Relaxed structures: ZrNi5B2

Films of ZrNi5B2 were cut with (010) or (100) faces. Each has the bulk's composition, and bare surfaces. Indices refer to the conventional cell of the ordered crystal (Immm). The in-plane lattice was held at the bulk's, and all atoms relaxed.

ZrNi5B2 (Immm), relaxed in PBEsol:
{"group": "Immm", "cell": {"a": 3.372, "b": 6.081, "c": 8.059}, "sites": [["B", "4j", 0, 0.5, 0.2487], ["Ni", "2d", 0, 0.5, 0], ["Ni", "8l", 0, 0.193, 0.345], ["Zr", "2a", 0, 0, 0]]}

The (010) surface of ZrNi5B2 (Immm), 15.2 Å film, relaxed in r2SCAN:
40
Lattice="3.3874 0 0 0 8.0806 0 0 0 27.5095" pbc="T T F"
Ni 1.694 1.591 6.591
Ni 1.694 6.489 6.591
Ni 0 0 7.548
B 0 2.01 7.64
B 0 6.07 7.64
Zr 1.694 4.04 7.806
Ni 1.694 1.221 8.855
Ni 1.694 6.86 8.855
Ni 0 2.786 9.511
Ni 0 5.294 9.511
Zr 0 0 10.705
B 1.694 2.026 10.708
Ni 1.694 4.04 10.716
B 1.694 6.054 10.708
Ni 0 2.777 11.865
Ni 0 5.304 11.865
Ni 1.694 1.253 12.579
Ni 1.694 6.828 12.579
Ni 0 0 13.755
B 0 2.015 13.755
Zr 1.694 4.04 13.755
B 0 6.065 13.755
Ni 1.694 1.253 14.93
Ni 1.694 6.828 14.93
Ni 0 2.777 15.645
Ni 0 5.304 15.645
Zr 0 0 16.804
B 1.694 2.026 16.801
Ni 1.694 4.04 16.794
B 1.694 6.054 16.801
Ni 0 2.786 17.998
Ni 0 5.294 17.998
Ni 1.694 1.221 18.655
Ni 1.694 6.86 18.655
Zr 1.694 4.04 19.703
B 0 2.01 19.87
B 0 6.07 19.87
Ni 0 0 19.962
Ni 1.694 1.591 20.918
Ni 1.694 6.489 20.918

The (010) surface of ZrNi5B2 (Immm), 15.2 Å film, relaxed in PBEsol:
40
Lattice="3.3717 0 0 0 8.0587 0 0 0 27.5095" pbc="T T F"
Ni 1.686 1.602 6.603
Ni 1.686 6.457 6.603
Ni 0 0 7.55
B 0 2.007 7.664
B 0 6.052 7.664
Zr 1.686 4.029 7.825
Ni 1.686 1.213 8.865
Ni 1.686 6.845 8.865
Ni 0 2.779 9.526
Ni 0 5.28 9.526
Zr 0 0 10.716
B 1.686 2.02 10.716
Ni 1.686 4.029 10.724
B 1.686 6.039 10.716
Ni 0 2.773 11.874
Ni 0 5.286 11.874
Ni 1.686 1.246 12.58
Ni 1.686 6.812 12.58
Ni 0 0 13.755
B 0 2.011 13.755
Zr 1.686 4.029 13.755
B 0 6.048 13.755
Ni 1.686 1.246 14.929
Ni 1.686 6.812 14.929
Ni 0 2.773 15.635
Ni 0 5.286 15.635
Zr 0 0 16.794
B 1.686 2.02 16.794
Ni 1.686 4.029 16.786
B 1.686 6.039 16.794
Ni 0 2.779 17.984
Ni 0 5.28 17.984
Ni 1.686 1.213 18.644
Ni 1.686 6.845 18.644
Zr 1.686 4.029 19.685
B 0 2.007 19.846
B 0 6.052 19.846
Ni 0 0 19.96
Ni 1.686 1.602 20.906
Ni 1.686 6.457 20.906

The (100) surface of ZrNi5B2 (Immm), 8.4 Å film, relaxed in r2SCAN:
40
Lattice="6.0995 0 0 0 8.0806 0 0 0 19.7433" pbc="T T F"
Ni 0 4.04 6.448
Ni 1.799 1.247 6.527
Ni 4.3 1.247 6.527
Ni 1.799 6.834 6.527
Ni 4.3 6.834 6.527
B 0 2.052 6.651
Zr 3.05 4.04 6.692
B 0 6.028 6.651
Ni 3.05 0 8.148
B 3.05 1.992 8.105
B 3.05 6.089 8.105
Zr 0 0 8.195
Ni 1.18 2.814 8.164
Ni 4.92 2.814 8.164
Ni 1.18 5.266 8.164
Ni 4.92 5.266 8.164
Ni 1.871 1.268 9.872
Ni 4.228 1.268 9.872
B 0 2.027 9.872
Ni 0 4.04 9.872
Zr 3.05 4.04 9.872
B 0 6.053 9.872
Ni 1.871 6.813 9.872
Ni 4.228 6.813 9.872
Zr 0 0 11.549
Ni 3.05 0 11.596
B 3.05 1.992 11.639
Ni 1.18 2.814 11.579
Ni 4.92 2.814 11.579
Ni 1.18 5.266 11.579
Ni 4.92 5.266 11.579
B 3.05 6.089 11.639
B 0 2.052 13.093
Zr 3.05 4.04 13.052
B 0 6.028 13.093
Ni 1.799 1.247 13.216
Ni 4.3 1.247 13.216
Ni 1.799 6.834 13.216
Ni 4.3 6.834 13.216
Ni 0 4.04 13.295

The (100) surface of ZrNi5B2 (Immm), 8.4 Å film, relaxed in PBEsol:
40
Lattice="6.0809 0 0 0 8.0587 0 0 0 19.7433" pbc="T T F"
Ni 1.795 1.242 6.537
Ni 4.286 1.242 6.537
Ni 0 4.029 6.456
Ni 1.795 6.817 6.537
Ni 4.286 6.817 6.537
B 0 2.045 6.672
Zr 3.04 4.029 6.702
B 0 6.014 6.672
B 3.04 1.987 8.114
B 3.04 6.072 8.114
Zr 0 0 8.199
Ni 3.04 0 8.156
Ni 1.179 2.809 8.174
Ni 4.902 2.809 8.174
Ni 1.179 5.25 8.174
Ni 4.902 5.25 8.174
Ni 1.865 1.26 9.872
Ni 4.216 1.26 9.872
B 0 2.019 9.872
Ni 0 4.029 9.872
Zr 3.04 4.029 9.872
B 0 6.039 9.872
Ni 1.865 6.798 9.872
Ni 4.216 6.798 9.872
Zr 0 0 11.544
Ni 3.04 0 11.588
B 3.04 1.987 11.629
Ni 1.179 2.809 11.57
Ni 4.902 2.809 11.57
Ni 1.179 5.25 11.57
Ni 4.902 5.25 11.57
B 3.04 6.072 11.629
Zr 3.04 4.029 13.041
B 0 2.045 13.071
B 0 6.014 13.071
Ni 1.795 1.242 13.206
Ni 4.286 1.242 13.206
Ni 1.795 6.817 13.206
Ni 4.286 6.817 13.206
Ni 0 4.029 13.287
